Relaxed structures: NaH2As3O9

In NaH2As3O9, every As atom was replaced by P or Sb. Each began in the structure of NaH2As3O9, and the atoms and the lattice relaxed within its symmetry.

NaH2As3O9 (P-1), relaxed in r2SCAN (VASP):
{"group": "P-1", "cell": {"a": 7.215, "b": 7.554, "c": 7.855, "alpha": 110.08, "beta": 107.38, "gamma": 106.39}, "sites": [["As", "2i", 0.1533, 0.4341, 0.4762], ["As", "2i", 0.1903, 0.8395, 0.4532], ["As", "2i", 0.3647, 0.3444, 0.1652], ["H", "2i", 0.121, 0.3618, 0.9214], ["H", "2i", 0.3732, 0.1987, 0.6161], ["Na", "2i", 0.3178, 0.8178, 0.0415], ["O", "2i", 0.0069, 0.1814, 0.4618], ["O", "2i", 0.0922, 0.5684, 0.682], ["O", "2i", 0.1057, 0.8009, 0.2183], ["O", "2i", 0.1816, 0.2801, 0.2597], ["O", "2i", 0.2761, 0.4646, 0.0293], ["O", "2i", 0.3175, 0.6859, 0.4991], ["O", "2i", 0.3936, 0.1378, 0.0446], ["O", "2i", 0.3967, 0.442, 0.6461], ["O", "2i", 0.3975, 0.0803, 0.629]]}

NaH2P3O9 (P-1), relaxed in PBEsol (VASP):
{"group": "P-1", "cell": {"a": 6.757, "b": 7.296, "c": 7.647, "alpha": 110.46, "beta": 107.1, "gamma": 105.63}, "sites": [["H", "2i", 0.1116, 0.3454, 0.915], ["H", "2i", 0.35, 0.1891, 0.605], ["Na", "2i", 0.3211, 0.8183, 0.0453], ["O", "2i", 0.0156, 0.1998, 0.4707], ["O", "2i", 0.0898, 0.5719, 0.6743], ["O", "2i", 0.1036, 0.8014, 0.2405], ["O", "2i", 0.2007, 0.3037, 0.283], ["O", "2i", 0.2729, 0.4564, 0.0462], ["O", "2i", 0.3076, 0.6887, 0.4997], ["O", "2i", 0.3715, 0.0642, 0.6201], ["O", "2i", 0.3818, 0.1487, 0.0617], ["O", "2i", 0.3981, 0.4583, 0.6517], ["P", "2i", 0.157, 0.4437, 0.4823], ["P", "2i", 0.1823, 0.8332, 0.4584], ["P", "2i", 0.3636, 0.3494, 0.1766]]}

NaH2Sb3O9 (P-1), relaxed in PBEsol (VASP):
{"group": "P-1", "cell": {"a": 7.586, "b": 7.859, "c": 8.299, "alpha": 107.53, "beta": 105.8, "gamma": 112.16}, "sites": [["H", "2i", 0.178, 0.4323, 0.0869], ["H", "2i", 0.2151, 0.4209, 0.6339], ["Na", "2i", 0.2808, 0.7787, 0.9783], ["O", "2i", 0.0836, 0.4017, 0.1992], ["O", "2i", 0.087, 0.007, 0.2571], ["O", "2i", 0.1478, 0.5102, 0.62], ["O", "2i", 0.1772, 0.8716, 0.5477], ["O", "2i", 0.2368, 0.4401, 0.9794], ["O", "2i", 0.2928, 0.2671, 0.6639], ["O", "2i", 0.3706, 0.8428, 0.3304], ["O", "2i", 0.3728, 0.0977, 0.9719], ["O", "2i", 0.4878, 0.71, 0.5768], ["Sb", "2i", 0.1884, 0.6198, 0.434], ["Sb", "2i", 0.2121, 0.1817, 0.8441], ["Sb", "2i", 0.3352, 0.0797, 0.4747]]}

NaH2P3O9 (P-1), held on the lattice of NaH2As3O9, relaxed in r2SCAN (VASP):
{"group": "P-1", "cell": {"a": 7.211, "b": 7.553, "c": 7.857, "alpha": 110.15, "beta": 107.3, "gamma": 106.37}, "sites": [["H", "2i", 0.1448, 0.3514, 0.9451], ["H", "2i", 0.2768, 0.1513, 0.5866], ["Na", "2i", 0.3282, 0.8159, 0.0562], ["O", "2i", 0.0407, 0.2283, 0.5007], ["O", "2i", 0.0868, 0.7851, 0.2308], ["O", "2i", 0.0875, 0.5834, 0.6699], ["O", "2i", 0.2082, 0.3223, 0.3009], ["O", "2i", 0.2802, 0.6893, 0.4895], ["O", "2i", 0.293, 0.4439, 0.0633], ["O", "2i", 0.3233, 0.0454, 0.6021], ["O", "2i", 0.3538, 0.1315, 0.0824], ["O", "2i", 0.3985, 0.4942, 0.656], ["P", "2i", 0.1533, 0.8162, 0.4408], ["P", "2i", 0.159, 0.4585, 0.4894], ["P", "2i", 0.3634, 0.338, 0.1949]]}

NaH2P3O9 (P-1), held on the lattice of NaH2As3O9, relaxed in PBEsol (VASP):
{"group": "P-1", "cell": {"a": 7.248, "b": 7.563, "c": 7.947, "alpha": 110.41, "beta": 107.49, "gamma": 106.23}, "sites": [["H", "2i", 0.1409, 0.3465, 0.9415], ["H", "2i", 0.2524, 0.1466, 0.5746], ["Na", "2i", 0.3264, 0.8097, 0.0576], ["O", "2i", 0.0464, 0.2294, 0.5026], ["O", "2i", 0.0758, 0.7741, 0.2244], ["O", "2i", 0.0875, 0.5846, 0.6694], ["O", "2i", 0.2066, 0.3224, 0.302], ["O", "2i", 0.28, 0.6928, 0.4911], ["O", "2i", 0.2929, 0.4406, 0.0643], ["O", "2i", 0.312, 0.0464, 0.5924], ["O", "2i", 0.3472, 0.1237, 0.0836], ["O", "2i", 0.3994, 0.4985, 0.6562], ["P", "2i", 0.1464, 0.8131, 0.4369], ["P", "2i", 0.1605, 0.4612, 0.4904], ["P", "2i", 0.3606, 0.3341, 0.195]]}
